Relaxed structures: AlBNP

Hydrostatic pressure was applied to AlBNP. The atoms and the lattice relaxed at each pressure.

AlBNP (P3m1), relaxed in r2SCAN-L (VASP):
{"group": "P3m1", "cell": {"a": 3.156, "c": 5.301}, "sites": [["Al", "1b", "1/3", "2/3", 0.0472], ["B", "1a", 0, 0, 0.4548], ["N", "1a", 0, 0, 0.1513], ["P", "1b", "1/3", "2/3", 0.5967]]}

AlBNP (P3m1), relaxed in vdW-DF-cx (SIESTA):
{"group": "P3m1", "cell": {"a": 3.177, "c": 5.332}, "sites": [["Al", "1b", "1/3", "2/3", 0.047], ["B", "1a", 0, 0, 0.454], ["N", "1a", 0, 0, 0.1522], ["P", "1b", "1/3", "2/3", 0.5968]]}

AlBNP (P3m1), at 5 GPa, relaxed in r2SCAN (VASP):
{"group": "P3m1", "cell": {"a": 3.13, "c": 5.257}, "sites": [["Al", "1b", "1/3", "2/3", 0.0481], ["B", "1a", 0, 0, 0.4544], ["N", "1a", 0, 0, 0.1506], ["P", "1b", "1/3", "2/3", 0.597]]}

AlBNP (P3m1), at 5 GPa, relaxed in PBEsol (Quantum ESPRESSO):
{"group": "P3m1", "cell": {"a": 3.126, "c": 5.255}, "sites": [["Al", "1b", "1/3", "2/3", 0.0471], ["B", "1a", 0, 0, 0.4537], ["N", "1a", 0, 0, 0.1524], ["P", "1b", "1/3", "2/3", 0.5968]]}

AlBNP (P3m1), at 5 GPa, relaxed in LDA (GPAW):
{"group": "P3m1", "cell": {"a": 3.107, "c": 5.23}, "sites": [["Al", "1b", "1/3", "2/3", 0.0467], ["B", "1a", 0, 0, 0.4535], ["N", "1a", 0, 0, 0.1531], ["P", "1b", "1/3", "2/3", 0.5967]]}

AlBNP (P3m1), at 5 GPa, relaxed in r2SCAN-L (VASP):
{"group": "P3m1", "cell": {"a": 3.128, "c": 5.253}, "sites": [["Al", "1b", "1/3", "2/3", 0.0468], ["B", "1a", 0, 0, 0.455], ["N", "1a", 0, 0, 0.1507], ["P", "1b", "1/3", "2/3", 0.5974]]}

AlBNP (P3m1), at 5 GPa, relaxed in vdW-DF-cx (SIESTA):
{"group": "P3m1", "cell": {"a": 3.147, "c": 5.282}, "sites": [["Al", "1b", "1/3", "2/3", 0.0466], ["B", "1a", 0, 0, 0.4541], ["N", "1a", 0, 0, 0.1516], ["P", "1b", "1/3", "2/3", 0.5976]]}

AlBNP (P3m1), at 10 GPa, relaxed in r2SCAN (VASP):
{"group": "P3m1", "cell": {"a": 3.104, "c": 5.214}, "sites": [["Al", "1b", "1/3", "2/3", 0.0477], ["B", "1a", 0, 0, 0.4546], ["N", "1a", 0, 0, 0.1501], ["P", "1b", "1/3", "2/3", 0.5977]]}

AlBNP (P3m1), at 10 GPa, relaxed in PBEsol (Quantum ESPRESSO):
{"group": "P3m1", "cell": {"a": 3.099, "c": 5.212}, "sites": [["Al", "1b", "1/3", "2/3", 0.0466], ["B", "1a", 0, 0, 0.454], ["N", "1a", 0, 0, 0.1519], ["P", "1b", "1/3", "2/3", 0.5975]]}

AlBNP (P3m1), at 10 GPa, relaxed in LDA (GPAW):
{"group": "P3m1", "cell": {"a": 3.082, "c": 5.189}, "sites": [["Al", "1b", "1/3", "2/3", 0.0462], ["B", "1a", 0, 0, 0.4538], ["N", "1a", 0, 0, 0.1526], ["P", "1b", "1/3", "2/3", 0.5974]]}

AlBNP (P3m1), at 10 GPa, relaxed in r2SCAN-L (VASP):
{"group": "P3m1", "cell": {"a": 3.103, "c": 5.21}, "sites": [["Al", "1b", "1/3", "2/3", 0.0464], ["B", "1a", 0, 0, 0.4552], ["N", "1a", 0, 0, 0.1502], ["P", "1b", "1/3", "2/3", 0.5981]]}

AlBNP (P3m1), at 10 GPa, relaxed in vdW-DF-cx (SIESTA):
{"group": "P3m1", "cell": {"a": 3.12, "c": 5.238}, "sites": [["Al", "1b", "1/3", "2/3", 0.0463], ["B", "1a", 0, 0, 0.4543], ["N", "1a", 0, 0, 0.1511], ["P", "1b", "1/3", "2/3", 0.5983]]}

AlBNP (P3m1), at 15 GPa, relaxed in r2SCAN (VASP):
{"group": "P3m1", "cell": {"a": 3.082, "c": 5.175}, "sites": [["Al", "1b", "1/3", "2/3", 0.0473], ["B", "1a", 0, 0, 0.4548], ["N", "1a", 0, 0, 0.1497], ["P", "1b", "1/3", "2/3", 0.5983]]}

AlBNP (P3m1), at 15 GPa, relaxed in PBEsol (Quantum ESPRESSO):
{"group": "P3m1", "cell": {"a": 3.076, "c": 5.173}, "sites": [["Al", "1b", "1/3", "2/3", 0.0462], ["B", "1a", 0, 0, 0.4542], ["N", "1a", 0, 0, 0.1515], ["P", "1b", "1/3", "2/3", 0.5982]]}

AlBNP (P3m1), at 15 GPa, relaxed in LDA (GPAW):
{"group": "P3m1", "cell": {"a": 3.059, "c": 5.152}, "sites": [["Al", "1b", "1/3", "2/3", 0.0457], ["B", "1a", 0, 0, 0.454], ["N", "1a", 0, 0, 0.1523], ["P", "1b", "1/3", "2/3", 0.598]]}

AlBNP (P3m1), at 15 GPa, relaxed in r2SCAN-L (VASP):
{"group": "P3m1", "cell": {"a": 3.079, "c": 5.171}, "sites": [["Al", "1b", "1/3", "2/3", 0.0461], ["B", "1a", 0, 0, 0.4554], ["N", "1a", 0, 0, 0.1499], ["P", "1b", "1/3", "2/3", 0.5987]]}

AlBNP (P3m1), at 15 GPa, relaxed in vdW-DF-cx (SIESTA):
{"group": "P3m1", "cell": {"a": 3.095, "c": 5.198}, "sites": [["Al", "1b", "1/3", "2/3", 0.046], ["B", "1a", 0, 0, 0.4544], ["N", "1a", 0, 0, 0.1506], ["P", "1b", "1/3", "2/3", 0.599]]}

AlBNP (P3m1), at 20 GPa, relaxed in r2SCAN (VASP):
{"group": "P3m1", "cell": {"a": 3.06, "c": 5.14}, "sites": [["Al", "1b", "1/3", "2/3", 0.047], ["B", "1a", 0, 0, 0.4549], ["N", "1a", 0, 0, 0.1494], ["P", "1b", "1/3", "2/3", 0.5988]]}

AlBNP (P3m1), at 20 GPa, relaxed in PBEsol (Quantum ESPRESSO):
{"group": "P3m1", "cell": {"a": 3.054, "c": 5.138}, "sites": [["Al", "1b", "1/3", "2/3", 0.0458], ["B", "1a", 0, 0, 0.4543], ["N", "1a", 0, 0, 0.1511], ["P", "1b", "1/3", "2/3", 0.5987]]}

AlBNP (P3m1), at 20 GPa, relaxed in LDA (GPAW):
{"group": "P3m1", "cell": {"a": 3.038, "c": 5.118}, "sites": [["Al", "1b", "1/3", "2/3", 0.0454], ["B", "1a", 0, 0, 0.4541], ["N", "1a", 0, 0, 0.1519], ["P", "1b", "1/3", "2/3", 0.5986]]}

AlBNP (P3m1), at 20 GPa, relaxed in r2SCAN-L (VASP):
{"group": "P3m1", "cell": {"a": 3.058, "c": 5.135}, "sites": [["Al", "1b", "1/3", "2/3", 0.0458], ["B", "1a", 0, 0, 0.4555], ["N", "1a", 0, 0, 0.1495], ["P", "1b", "1/3", "2/3", 0.5992]]}

AlBNP (P3m1), at 20 GPa, relaxed in vdW-DF-cx (SIESTA):
{"group": "P3m1", "cell": {"a": 3.073, "c": 5.163}, "sites": [["Al", "1b", "1/3", "2/3", 0.0458], ["B", "1a", 0, 0, 0.4545], ["N", "1a", 0, 0, 0.1502], ["P", "1b", "1/3", "2/3", 0.5995]]}
